Relaxed structures: La3InN

In La3InN, every In atom was replaced by Al, Sc or Y. Each began in the structure of La3InN, and the atoms and the lattice relaxed within its symmetry.

La3YN (Pm-3m), held on the lattice of La3InN, relaxed in PBEsol (VASP):
{"group": "Pm-3m", "cell": {"a": 5.064}, "sites": [["La", "3c", 0, 0.5, 0.5], ["N", "1b", 0.5, 0.5, 0.5], ["Y", "1a", 0, 0, 0]]}
